Relaxed structures: Mo3Ru

In Mo3Ru, every Mo atom was replaced by Ta or W. Each began in the structure of Mo3Ru, and the atoms and the lattice relaxed within its symmetry.

Mo3Ru (Pm-3n), relaxed in LDA (Quantum ESPRESSO):
{"group": "Pm-3n", "cell": {"a": 4.899}, "sites": [["Mo", "6c", 0, 0.5, 0.25], ["Ru", "2a", 0, 0, 0]]}

Mo3Ru (Pm-3n), relaxed in OFR2 (VASP):
{"group": "Pm-3n", "cell": {"a": 4.939}, "sites": [["Mo", "6c", 0, 0.5, 0.25], ["Ru", "2a", 0, 0, 0]]}

Mo3Ru (Pm-3n), relaxed in LAK (VASP):
{"group": "Pm-3n", "cell": {"a": 5.026}, "sites": [["Mo", "6c", 0, 0.5, 0.25], ["Ru", "2a", 0, 0, 0]]}

Mo3Ru (Pm-3n), relaxed in HSEsol+SOC (our DFT code):
{"group": "Pm-3n", "cell": {"a": 4.9}, "sites": [["Mo", "6c", 0, 0.5, 0.25], ["Ru", "2a", 0, 0, 0]]}

Ta3Ru (Pm-3n), relaxed in HSEsol+SOC (our DFT code):
{"group": "Pm-3n", "cell": {"a": 5.091}, "sites": [["Ru", "2a", 0, 0, 0], ["Ta", "6c", 0, 0.5, 0.25]]}

W3Ru (Pm-3n), relaxed in OFR2 (VASP):
{"group": "Pm-3n", "cell": {"a": 4.968}, "sites": [["Ru", "2a", 0, 0, 0], ["W", "6c", 0, 0.5, 0.25]]}

W3Ru (Pm-3n), relaxed in LAK (VASP) (doubtful: the pseudopotential, basis or grid may have caused an error):
{"group": "Pm-3n", "cell": {"a": 5.009}, "sites": [["Ru", "2a", 0, 0, 0], ["W", "6c", 0, 0.5, 0.25]]}

W3Ru (Pm-3n), relaxed in HSEsol+SOC (our DFT code):
{"group": "Pm-3n", "cell": {"a": 4.941}, "sites": [["Ru", "2a", 0, 0, 0], ["W", "6c", 0, 0.5, 0.25]]}

Ta3Ru (Pm-3n), held on the lattice of Mo3Ru, relaxed in r2SCAN (our DFT code):
{"group": "Pm-3n", "cell": {"a": 4.956}, "sites": [["Ru", "2a", 0, 0, 0], ["Ta", "6c", 0, 0.5, 0.25]]}

Ta3Ru (Pm-3n), held on the lattice of Mo3Ru, relaxed in PBEsol (our DFT code):
{"group": "Pm-3n", "cell": {"a": 4.928}, "sites": [["Ru", "2a", 0, 0, 0], ["Ta", "6c", 0, 0.5, 0.25]]}

Ta3Ru (Pm-3n), held on the lattice of Mo3Ru, relaxed in LDA (Quantum ESPRESSO):
{"group": "Pm-3n", "cell": {"a": 4.898}, "sites": [["Ru", "2a", 0, 0, 0], ["Ta", "6c", 0, 0.5, 0.25]]}

Ta3Ru (Pm-3n), held on the lattice of Mo3Ru, relaxed in OFR2 (VASP):
{"group": "Pm-3n", "cell": {"a": 4.939}, "sites": [["Ru", "2a", 0, 0, 0], ["Ta", "6c", 0, 0.5, 0.25]]}

Ta3Ru (Pm-3n), held on the lattice of Mo3Ru, relaxed in LAK (VASP):
{"group": "Pm-3n", "cell": {"a": 5.026}, "sites": [["Ru", "2a", 0, 0, 0], ["Ta", "6c", 0, 0.5, 0.25]]}

Ta3Ru (Pm-3n), held on the lattice of Mo3Ru, relaxed in HSE06 (our DFT code):
{"group": "Pm-3n", "cell": {"a": 4.927}, "sites": [["Ru", "2a", 0, 0, 0], ["Ta", "6c", 0, 0.5, 0.25]]}

Ta3Ru (Pm-3n), held on the lattice of Mo3Ru, relaxed in HSEsol+SOC (our DFT code):
{"group": "Pm-3n", "cell": {"a": 4.9}, "sites": [["Ru", "2a", 0, 0, 0], ["Ta", "6c", 0, 0.5, 0.25]]}
